Relaxed structures: PtTeCl2

One point defect at a time was put into a sheet of PtTeCl2: Pt vacancy; Te-on-Pt antisite; Te vacancy. The perfect cell has 32 atoms. Its lattice was held, and the atoms relaxed.

A sheet of PtTeCl2, relaxed in r2SCAN:
32
Lattice="7.3567 6.5619 0 -8.9649 6.9081 0 0 0 19.5464" pbc="T T F"
Cl 5.85 6.175 6.547
Cl -2.311 6.348 6.547
Cl 1.769 6.261 6.547
Cl -6.391 6.434 6.547
Cl 2.951 3.564 8.351
Cl -1.13 3.65 8.351
Te 4.477 7.075 8.361
Te -3.683 7.248 8.361
Te 0.397 7.162 8.361
Te -7.764 7.335 8.361
Cl 2.147 10.299 8.351
Cl -1.934 10.385 8.351
Pt -1.089 1.687 9.773
Pt 0.285 5.048 9.773
Pt 4.366 4.962 9.773
Pt -3.795 5.135 9.773
Pt 2.187 8.335 9.773
Pt -1.894 8.422 9.773
Pt -5.974 8.508 9.773
Pt -0.519 11.783 9.773
Cl 0.326 3.085 11.195
Cl -3.755 3.171 11.195
Te 6.156 6.135 11.185
Te 2.075 6.222 11.185
Te -2.005 6.308 11.185
Te -6.085 6.395 11.185
Cl -0.479 9.82 11.195
Cl -4.559 9.906 11.195
Cl 4.783 7.036 13
Cl 0.703 7.122 13
Cl -3.378 7.209 13
Cl -7.458 7.295 13

A sheet of PtTeCl2, relaxed in PBEsol:
32
Lattice="7.2151 6.694 0 -8.4555 6.6695 0 0 0 19.5464" pbc="T T F"
Cl -5.84 6.282 6.596
Cl -1.923 6.288 6.596
Cl 1.995 6.294 6.596
Cl 5.913 6.3 6.596
Cl -1.116 3.628 8.408
Cl 2.802 3.635 8.408
Te -7.364 7.161 8.382
Te -3.446 7.167 8.382
Te 0.471 7.173 8.382
Te 4.389 7.179 8.382
Cl -1.736 10.31 8.408
Cl 2.181 10.316 8.408
Pt -3.512 5.008 9.736
Pt 0.406 5.014 9.736
Pt 4.323 5.02 9.736
Pt -0.215 11.696 9.736
Pt -1.026 1.668 9.81
Pt -5.564 8.343 9.81
Pt -1.646 8.349 9.81
Pt 2.272 8.356 9.81
Cl -3.422 3.047 11.138
Cl 0.496 3.053 11.138
Cl -4.042 9.729 11.138
Cl -0.124 9.735 11.138
Te -5.629 6.184 11.164
Te -1.712 6.19 11.164
Te 2.206 6.196 11.164
Te 6.124 6.203 11.164
Cl -7.153 7.063 12.95
Cl -3.235 7.069 12.95
Cl 0.682 7.075 12.95
Cl 4.6 7.082 12.95

A sheet of PtTeCl2, relaxed in r2SCAN+D3(BJ)-ATM:
32
Lattice="7.2962 6.5766 0 -8.7853 6.8051 0 0 0 19.5464" pbc="T T F"
Cl 1.819 6.233 6.546
Cl 5.839 6.176 6.546
Cl -6.222 6.347 6.546
Cl -2.202 6.29 6.546
Cl -1.104 3.621 8.347
Cl 2.917 3.564 8.347
Cl -1.848 10.312 8.347
Cl 2.172 10.255 8.347
Te 0.427 7.136 8.357
Te 4.448 7.079 8.357
Te -3.593 7.194 8.357
Te -7.613 7.251 8.357
Pt -1.065 1.672 9.783
Pt 0.32 5.019 9.763
Pt 4.341 4.962 9.763
Pt -3.7 5.076 9.763
Pt 2.211 8.305 9.783
Pt -5.83 8.419 9.783
Pt -1.809 8.362 9.783
Pt -0.424 11.71 9.763
Cl -3.661 3.127 11.2
Cl 0.359 3.069 11.2
Te 6.124 6.131 11.189
Te -1.916 6.245 11.189
Te 2.104 6.188 11.189
Te -5.937 6.302 11.189
Cl -4.406 9.817 11.2
Cl -0.385 9.76 11.2
Cl 4.733 7.034 13
Cl -3.308 7.149 13
Cl 0.712 7.091 13
Cl -7.328 7.206 13

A sheet of PtTeCl2, relaxed in HSE06:
32
Lattice="7.7344 6.3505 0 -9.813 7.1204 0 0 0 19.5464" pbc="T T F"
Cl 6.019 6.069 6.56
Cl 1.632 6.262 6.56
Cl -2.754 6.454 6.56
Cl -7.141 6.647 6.56
Cl 3.188 3.489 8.353
Cl -1.199 3.682 8.353
Te 4.729 6.897 8.375
Te 0.342 7.09 8.375
Te -4.045 7.282 8.375
Te -8.432 7.475 8.375
Cl 2.149 10.225 8.353
Cl -2.238 10.417 8.353
Pt -1.248 1.74 9.759
Pt 4.595 4.803 9.787
Pt 0.208 4.996 9.787
Pt -4.178 5.188 9.787
Pt 2.1 8.283 9.759
Pt -2.287 8.475 9.759
Pt -6.674 8.668 9.759
Pt -0.831 11.731 9.787
Cl 0.159 3.054 11.194
Cl -4.227 3.246 11.194
Te 6.353 5.996 11.171
Te 1.966 6.189 11.171
Te -2.42 6.381 11.171
Te -6.807 6.573 11.171
Cl -0.88 9.789 11.194
Cl -5.267 9.982 11.194
Cl 5.063 6.824 12.986
Cl 0.676 7.016 12.986
Cl -3.711 7.209 12.986
Cl -8.098 7.401 12.986

A neutral Pt vacancy in a sheet of PtTeCl2, 32-atom cell, relaxed in r2SCAN:
31
Lattice="7.3567 6.5619 0 -8.9649 6.9081 0 0 0 19.5464" pbc="T T F"
Cl 1.692 6.354 6.415
Cl -2.634 6.602 6.575
Cl 6.65 6.469 6.742
Cl -6.382 6.593 6.798
Cl -1.21 3.622 8.34
Te 0.317 7.114 8.312
Cl -1.827 10.266 8.254
Cl 2.251 10.267 8.275
Cl 2.8 3.679 8.434
Te 4.211 7.1 8.52
Te -3.761 7.317 8.547
Te -8.024 7.363 8.498
Pt 0.276 4.986 9.709
Pt 2.152 8.311 9.744
Pt -0.585 11.724 9.693
Pt -1.251 1.668 9.846
Pt 4.301 4.902 9.802
Pt -3.784 5.121 9.781
Pt -1.821 8.372 9.796
Cl -0.017 9.651 10.92
Te -6.185 6.502 11.039
Cl -4.163 9.865 11.036
Cl -3.684 3.108 11.154
Cl 0.293 3.055 11.157
Te 2.037 6.144 11.163
Te 6.077 6.068 11.227
Te -1.998 6.256 11.226
Cl -7.456 7.417 12.884
Cl 0.675 7.048 12.996
Cl -3.401 7.152 13.004
Cl 4.714 6.907 13.061

A neutral Pt vacancy in a sheet of PtTeCl2, 32-atom cell, relaxed in PBEsol:
31
Lattice="7.2151 6.694 0 -8.4555 6.6695 0 0 0 19.5464" pbc="T T F"
Cl 2.057 6.459 6.539
Cl -2.301 6.6 6.635
Cl 6.614 6.663 6.683
Cl -5.761 6.359 6.805
Cl -1.611 10.229 8.294
Cl 2.317 10.254 8.297
Cl -1.141 3.596 8.363
Te 0.319 7.156 8.38
Te 4.148 7.145 8.491
Te -7.578 7.213 8.523
Cl 2.632 3.724 8.558
Te -3.626 7.196 8.569
Pt -3.474 4.942 9.701
Pt 0.363 4.97 9.704
Pt -0.25 11.664 9.653
Pt 4.27 4.945 9.775
Pt -1.678 8.328 9.835
Pt 2.185 8.345 9.788
Pt -1.171 1.637 9.865
Cl 0.249 9.612 10.92
Cl -3.261 2.922 11.042
Te -5.649 6.219 11.05
Cl -3.602 9.695 11.042
Cl 0.378 3.083 11.173
Te -1.73 6.143 11.18
Te 6.071 6.122 11.173
Te 2.123 6.154 11.166
Cl -7.093 7.202 12.807
Cl -3.33 6.973 12.949
Cl 4.577 6.922 12.993
Cl 0.674 7.01 12.992

A neutral Pt vacancy in a sheet of PtTeCl2, 32-atom cell, relaxed in r2SCAN+D3(BJ)-ATM:
31
Lattice="7.2962 6.5766 0 -8.7853 6.8051 0 0 0 19.5464" pbc="T T F"
Cl 1.748 6.328 6.426
Cl -2.54 6.558 6.589
Cl 6.61 6.501 6.726
Cl -6.202 6.493 6.782
Cl -1.182 3.595 8.327
Te 0.333 7.094 8.316
Cl -1.747 10.215 8.258
Cl 2.263 10.227 8.275
Cl 2.787 3.644 8.43
Te 4.194 7.088 8.504
Te -7.844 7.291 8.494
Te -3.692 7.27 8.549
Pt 0.305 4.958 9.7
Pt -0.479 11.665 9.687
Pt -1.22 1.649 9.846
Pt 4.286 4.889 9.787
Pt -3.7 5.066 9.771
Pt -1.758 8.325 9.813
Pt 2.163 8.283 9.756
Cl 0.06 9.599 10.941
Te -6.025 6.424 11.049
Cl -3.575 3.057 11.147
Cl -4.008 9.763 11.056
Cl 0.331 3.037 11.154
Te 2.064 6.109 11.162
Te 6.056 6.059 11.217
Te -1.915 6.196 11.225
Cl -7.328 7.32 12.897
Cl 4.673 6.901 13.048
Cl 0.692 7.006 13.002
Cl -3.329 7.074 13.015

A neutral Te-on-Pt antisite in a sheet of PtTeCl2, 32-atom cell, relaxed in r2SCAN:
32
Lattice="7.3567 6.5619 0 -8.9649 6.9081 0 0 0 19.5464" pbc="T T F"
Cl -2.16 6.268 6.388
Cl 5.929 6.223 6.54
Cl -6.538 6.386 6.543
Cl 1.794 6.369 6.456
Te -3.624 7.131 8.155
Cl 2.168 10.256 8.238
Cl -1.063 3.681 8.281
Te 4.506 7.117 8.338
Te 0.419 7.165 8.294
Cl -2.091 10.403 8.319
Te -7.893 7.28 8.391
Cl 2.926 3.799 8.466
Pt -3.733 5.053 9.634
Pt -1.953 8.378 9.641
Pt 0.305 5.077 9.743
Pt 2.184 8.343 9.718
Pt -1.08 1.76 9.774
Pt -0.611 11.698 9.783
Pt 4.407 5.108 9.888
Te -5.874 8.385 10.066
Cl -3.698 3.136 11.108
Te -2 6.275 11.068
Cl -0.623 9.725 11.138
Te 2.052 6.281 11.2
Cl 0.178 3.206 11.287
Te -6.076 5.903 11.315
Te 6.17 6.283 11.284
Cl -4.338 10.427 11.639
Cl -3.517 7.221 12.8
Cl 0.625 7.193 12.974
Cl 4.801 7.192 13.065
Cl -7.319 6.797 13.21

A neutral Te-on-Pt antisite in a sheet of PtTeCl2, 32-atom cell, relaxed in PBEsol:
32
Lattice="7.2151 6.694 0 -8.4555 6.6695 0 0 0 19.5464" pbc="T T F"
Cl -1.805 6.253 6.472
Cl 1.99 6.403 6.482
Cl -5.951 6.257 6.615
Cl 6.006 6.337 6.579
Te -3.4 7.081 8.243
Cl -1.111 3.669 8.345
Te 0.486 7.159 8.305
Te 4.379 7.209 8.34
Cl 2.222 10.272 8.311
Te -7.511 7.131 8.403
Cl -1.826 10.317 8.361
Cl 2.752 3.844 8.493
Pt -3.476 4.942 9.648
Pt 0.409 5.028 9.706
Pt -1.677 8.319 9.707
Pt -0.289 11.638 9.745
Pt -1.072 1.731 9.813
Pt 4.372 5.129 9.798
Pt 2.265 8.35 9.756
Te -5.486 8.24 10.122
Cl -0.137 9.635 11.038
Cl -3.376 3.002 11.073
Te -1.714 6.174 11.084
Te 2.187 6.226 11.163
Te 6.133 6.301 11.229
Cl 0.242 3.191 11.265
Te -5.618 5.746 11.3
Cl -3.68 10.192 11.484
Cl -3.36 7.092 12.817
Cl 0.639 7.104 12.93
Cl 4.589 7.144 12.986
Cl -7.026 6.7 13.13

A neutral Te-on-Pt antisite in a sheet of PtTeCl2, 32-atom cell, relaxed in r2SCAN+D3(BJ)-ATM:
32
Lattice="7.2962 6.5766 0 -8.7853 6.8051 0 0 0 19.5464" pbc="T T F"
Cl -2.069 6.223 6.397
Cl 5.912 6.227 6.53
Cl -6.357 6.301 6.544
Cl 1.837 6.342 6.454
Te -3.544 7.088 8.172
Cl 2.189 10.215 8.246
Cl -1.055 3.656 8.282
Te 0.446 7.133 8.294
Te 4.465 7.116 8.329
Cl -1.983 10.329 8.31
Cl 2.902 3.78 8.436
Te -7.741 7.203 8.382
Pt -3.651 5.001 9.643
Pt 0.336 5.041 9.737
Pt -1.863 8.323 9.66
Pt 2.206 8.309 9.732
Pt -1.069 1.742 9.782
Pt -0.508 11.633 9.774
Pt 4.387 5.092 9.861
Te -5.737 8.309 10.074
Cl -3.607 3.087 11.119
Te -1.917 6.219 11.085
Cl -0.498 9.664 11.134
Te 2.086 6.236 11.2
Cl 0.189 3.187 11.3
Te -5.928 5.835 11.325
Te 6.14 6.266 11.274
Cl -4.145 10.312 11.613
Cl -3.436 7.166 12.824
Cl 0.644 7.144 12.979
Cl 4.747 7.161 13.057
Cl -7.202 6.768 13.196

A neutral Te-on-Pt antisite in a sheet of PtTeCl2, 32-atom cell, relaxed in HSE06:
32
Lattice="7.7344 6.3505 0 -9.813 7.1204 0 0 0 19.5464" pbc="T T F"
Cl -2.542 6.349 6.415
Cl 1.636 6.334 6.478
Cl -7.33 6.585 6.542
Cl 6.128 6.09 6.598
Te -3.989 7.172 8.128
Cl 2.149 10.189 8.209
Cl -1.112 3.697 8.278
Te 0.342 7.108 8.303
Cl -2.416 10.451 8.335
Te 4.787 6.945 8.378
Te -8.545 7.398 8.414
Cl 3.191 3.734 8.474
Pt -4.131 5.119 9.611
Pt -2.376 8.433 9.628
Pt 0.224 5.04 9.747
Pt 2.089 8.302 9.685
Pt -1.201 1.816 9.77
Pt -0.924 11.629 9.805
Pt 4.63 4.965 9.941
Te -6.546 8.512 10.021
Te -2.423 6.334 11.028
Cl -4.203 3.246 11.093
Cl 0.128 3.166 11.239
Te 1.936 6.264 11.17
Cl -1.083 9.706 11.174
Te -6.796 6.06 11.33
Te 6.368 6.168 11.302
Cl -5.078 10.482 11.666
Cl -3.833 7.152 12.786
Cl 0.575 7.127 12.927
Cl 5.084 7.097 13.061
Cl -7.995 6.864 13.208

A neutral Te vacancy in a sheet of PtTeCl2, 32-atom cell, relaxed in r2SCAN:
31
Lattice="7.3567 6.5619 0 -8.9649 6.9081 0 0 0 19.5464" pbc="T T F"
Cl -2.457 6.29 6.565
Cl 1.772 6.301 6.576
Cl 5.82 6.283 6.622
Cl -6.425 6.403 6.67
Te 0.251 7.226 8.255
Cl -0.966 3.74 8.412
Te -3.759 7.24 8.421
Cl 2.189 10.224 8.351
Cl -1.808 10.349 8.353
Cl 2.996 3.594 8.464
Te 4.5 7.076 8.506
Te -7.797 7.358 8.486
Pt 1.977 8.375 9.741
Pt -3.853 5.104 9.818
Pt 0.236 5.169 9.78
Pt -1.948 8.419 9.812
Pt -1.066 1.754 9.876
Pt 4.455 4.96 9.864
Pt -5.98 8.53 9.873
Pt -0.561 11.799 9.884
Cl 1.567 6.548 11.132
Cl -3.848 3.109 11.19
Te -2.09 6.311 11.231
Cl 0.36 3.228 11.254
Te 6.098 6.206 11.312
Te -6.148 6.423 11.293
Cl -0.585 9.814 11.302
Cl -4.498 9.898 11.255
Cl 4.592 7.022 13.026
Cl -3.437 7.187 13.077
Cl -7.429 7.386 13.117

A neutral Te vacancy in a sheet of PtTeCl2, 32-atom cell, relaxed in PBEsol:
31
Lattice="7.2151 6.694 0 -8.4555 6.6695 0 0 0 19.5464" pbc="T T F"
Cl -2.037 6.248 6.64
Cl 1.981 6.318 6.654
Cl 5.879 6.37 6.674
Cl -5.86 6.206 6.75
Te 0.309 7.24 8.307
Cl -1.512 10.246 8.342
Cl -0.897 3.719 8.449
Te -3.563 7.159 8.449
Cl 2.294 10.232 8.423
Cl 2.875 3.662 8.484
Te -7.454 7.196 8.508
Te 4.355 7.17 8.493
Pt -3.582 4.986 9.812
Pt 4.363 5.025 9.808
Pt 0.352 5.131 9.776
Pt -1.719 8.365 9.837
Pt 2.112 8.363 9.787
Pt -0.298 11.723 9.846
Pt -1.055 1.739 9.895
Pt -5.608 8.377 9.896
Cl -3.411 2.977 11.123
Cl 1.675 6.513 11.109
Cl -3.938 9.713 11.134
Cl 0.537 3.172 11.192
Te -1.841 6.234 11.223
Cl -0.199 9.743 11.224
Te -5.755 6.233 11.272
Te 5.982 6.278 11.275
Cl 4.404 7.044 12.986
Cl -3.29 7.066 13.057
Cl -7.116 7.158 13.091

A neutral Te vacancy in a sheet of PtTeCl2, 32-atom cell, relaxed in r2SCAN+D3(BJ)-ATM:
31
Lattice="7.2962 6.5766 0 -8.7853 6.8051 0 0 0 19.5464" pbc="T T F"
Cl -2.341 6.233 6.572
Cl 1.819 6.27 6.574
Cl 5.809 6.268 6.622
Cl -6.259 6.3 6.674
Te 0.29 7.198 8.255
Cl -1.709 10.276 8.342
Cl -0.923 3.712 8.405
Te -3.672 7.188 8.42
Cl 2.235 10.181 8.352
Cl 2.955 3.597 8.452
Te 4.459 7.08 8.491
Te -7.654 7.27 8.481
Pt 2.021 8.338 9.75
Pt -3.755 5.051 9.817
Pt 0.281 5.137 9.774
Pt -1.863 8.365 9.819
Pt -1.052 1.739 9.882
Pt 4.407 4.968 9.851
Pt -5.845 8.444 9.878
Pt -0.471 11.726 9.876
Cl 1.597 6.515 11.14
Cl -3.736 3.066 11.197
Te -2.002 6.26 11.24
Cl 0.396 3.206 11.256
Te 6.042 6.203 11.31
Te -6.008 6.336 11.297
Cl -4.359 9.818 11.256
Cl -0.483 9.751 11.305
Cl 4.527 7.005 13.027
Cl -3.358 7.137 13.084
Cl -7.303 7.298 13.117

A neutral Te vacancy in a sheet of PtTeCl2, 32-atom cell, relaxed in HSE06:
31
Lattice="7.7344 6.3505 0 -9.813 7.1204 0 0 0 19.5464" pbc="T T F"
Cl 6.028 6.189 6.631
Cl 1.61 6.324 6.579
Cl -2.89 6.403 6.577
Cl -7.145 6.643 6.67
Te 0.143 7.171 8.254
Cl -1.073 3.742 8.4
Te -4.113 7.258 8.433
Cl 2.123 10.152 8.354
Cl -2.183 10.386 8.397
Cl 3.287 3.487 8.454
Te 4.789 6.901 8.518
Te -8.429 7.49 8.491
Pt 1.823 8.335 9.743
Pt -4.256 5.143 9.822
Pt 0.123 5.142 9.781
Pt -2.347 8.456 9.818
Pt -1.191 1.807 9.854
Pt 4.72 4.794 9.88
Pt -6.652 8.676 9.867
Pt -0.863 11.739 9.892
Cl 1.428 6.516 11.123
Cl 0.212 3.214 11.232
Te -2.512 6.353 11.221
Cl 3.348 9.53 11.195
Te 6.374 6.069 11.294
Te -6.848 6.587 11.285
Cl -1.004 9.791 11.306
Cl -5.198 9.97 11.277
Cl 4.962 6.869 13.021
Cl -3.801 7.168 13.047
Cl -8.098 7.461 13.101
